Crystal record: KGdC2O6 (C2/c)

The starting structure is Materials Project mp-9806.

VASP relaxed the atoms and the lattice in PBE+U, with PBE PAW potentials (C, O, K_sv, Gd), a 520 eV cutoff, Gaussian smearing of 0.05 eV, U = 6 eV on Gd f and 4×4×4 k-points along the computed cell's own vectors. The spins are collinear and spin–orbit coupling is left out, so no moment has an orbital part. An atom's moment is the part within a sphere round it, so the atoms' moments needn't add up to the cell's. In a test, a search of spin orders like the one below ended with antiparallel spins for three in four known antiferromagnets, and with parallel ones for seven in eight ferromagnets.

Computing times, on virtual CPUs of a shared Intel Xeon server
Method | k-points | Work | Runs | Total CPU time
PBE+U (VASP) | 4×4×4 | 1 cell of 20 atoms, relaxed | 4 | 4 h
A total includes any relaxation, mostly from another method's geometry, and further runs for band edges, spin states, other properties or references, whose cells and meshes can differ.

The PBE+U formation energy is against the pure elements, each relaxed by the same method. It includes the fitted corrections of Wang et al. (2021) that the Materials Project uses: −0.687 eV for each O. In a test on known compounds, such values lay typically 0.05 eV per atom from measured enthalpies, and over 0.18 in one case of ten. It doesn't show whether the crystal is stable against other compounds.

The crystal is monoclinic, C2/c (No. 15), with a = 8.559 Å, b = 9.786 Å, c = 7.139 Å, β = 110.6°. These and the sites are of the conventional cell, and the computed one has 20 atoms.

Element | Site | Position | Spin moment in PBE+U (μB)
C | 8f | 0.2310, 0.3743, 0.2522 | 0.00
O | 8f | 0.3232, 0.2687, 0.2717 | 0.00
O | 8f | 0.2297, 0.0249, 0.6222 | −0.01
O | 8f | 0.0856, 0.3836, 0.1045 | −0.01
K | 4e | 0, 0.1211, 1/4 | 0.00
Gd | 4e | 0, 0.5939, 1/4 | 6.84

Net spin moment of the 20-atom cell: PBE+U gives 14.00 μB
Formation energy: PBE+U gives −2.559 eV/atom
Volume: PBE+U gives 13.99 Å³ per atom

In PBE+U the state given has parallel spins, and a gap at the computed k-points. Its spins started with sizes of 7 μB on Gd. The crystal was first relaxed from a start with parallel spins, and one other pattern of signs was then tried at that geometry. The first state is the one given. The other had antiparallel spins that cancel, and lay within 1 meV per atom of Gd of it, above or below. So small a difference leaves the true order open. The relaxation kept the symmetry of the atoms and their starting spins. Any distortions of under 0.02 Å were then averaged out.